Computed properties of HfZrCSi (Pmc21)

HfZrCSi was derived from Ti2CSi (Pmc21; itself made from TiSi by substitution) by replacing Ti by Zr, then replacing 50% of the Zr by Hf in an ordered pattern.

Method
Structure relaxed by r2SCAN in our DFT code. Relaxed separately: PBEsol (our DFT code) and the machine-learned potential MACE-MPA-0.

Computing times, on virtual CPUs of a shared Intel Xeon (Granite Rapids) server
Method | k-points | One run
r2SCAN (our DFT code) | 12×8×6 | 1.7 min on 4 CPUs
r2SCAN (VASP) | 12×8×6 | not given
PBEsol (our DFT code) | 12×8×6 | 3.2 min on 1 CPU
r2SCAN+D3(BJ) (our DFT code) | 12×8×6 | 4.3 min on 1 CPU
MACE-MPA-0 | n/a | under 1 s on 1 CPU
One run is the wall time to compute the 8-atom cell from scratch, at fixed geometry with those k-points, plus any analysis of its bands, orbitals and charges, which differs between methods.

The density of states is a broadened average over interpolated bands, and can be 20% or more from the value at the Fermi level itself. The formation energy's elemental references include diamond-cubic C.

Properties
Method | Formation energy (eV/atom) | Volume per atom (Å³) | Bulk modulus (GPa) | Density of states within 0.4 eV of E_F (states/eV per atom)
r2SCAN | −0.470 | 14.38 | n/a | 0.26
PBEsol | −0.495 | 14.08 | n/a | 0.29
MACE-MPA-0 | −0.387 | 14.45 | 156 | n/a

It has no band gap in r2SCAN, and the states at the Fermi level are mainly Hf d and Zr d.

Stability
At 0 K, MACE-MPA-0 finds no imaginary vibration in a supercell of 32 atoms.

Structure
data_HfZrCSi
_symmetry_space_group_name_H-M 'Pmc21'
_symmetry_Int_Tables_number 26
_cell_length_a 3.399
_cell_length_b 5.033
_cell_length_c 6.724
_cell_angle_alpha 90
_cell_angle_beta 90
_cell_angle_gamma 90
loop_
_atom_site_label
_atom_site_fract_x
_atom_site_fract_y
_atom_site_fract_z
C1 0 0.3807 0.0428
Si1 0.5 0.1344 0.9637
Hf1 0 0.1436 0.6706
Zr1 0.5 0.3749 0.3228